Relaxed structures: NiCuAl3

In NiCuAl3, every Cu atom was replaced by Rh, Ag or Pt. Each began in the structure of NiCuAl3, and the atoms and the lattice relaxed within its symmetry.

NiPtAl3 (P3m1), held on the lattice of NiCuAl3, relaxed in PBEsol (VASP):
{"group": "P3m1", "cell": {"a": 4.062, "c": 4.885}, "sites": [["Al", "1a", 0, 0, 0.6515], ["Al", "1b", "1/3", "2/3", 0.3649], ["Al", "1c", "2/3", "1/3", 0.9769], ["Ni", "1b", "1/3", "2/3", 0.8509], ["Pt", "1a", 0, 0, 0.1558]]}
